Relaxed structures: KLi2P

In KLi2P, every K atom was replaced by Na or Cs. Each began in the structure of KLi2P, and the atoms and the lattice relaxed within its symmetry.

KLi2P (R-3m), relaxed in r2SCAN (VASP):
{"group": "R-3m", "cell": {"a": 4.292, "c": 16.465}, "sites": [["K", "3a", 0, 0, 0], ["Li", "6c", 0, 0, 0.1872], ["P", "3b", 0, 0, 0.5]]}

KLi2P (R-3m), relaxed in PBEsol (Quantum ESPRESSO):
{"group": "R-3m", "cell": {"a": 4.275, "c": 16.29}, "sites": [["K", "3a", 0, 0, 0], ["Li", "6c", 0, 0, 0.1879], ["P", "3b", 0, 0, 0.5]]}

NaLi2P (Fm-3m), relaxed in r2SCAN (VASP):
{"group": "Fm-3m", "cell": {"a": 6.215}, "sites": [["Li", "8c", 0.25, 0.25, 0.25], ["Na", "4a", 0, 0, 0], ["P", "4b", 0, 0, 0.5]]}
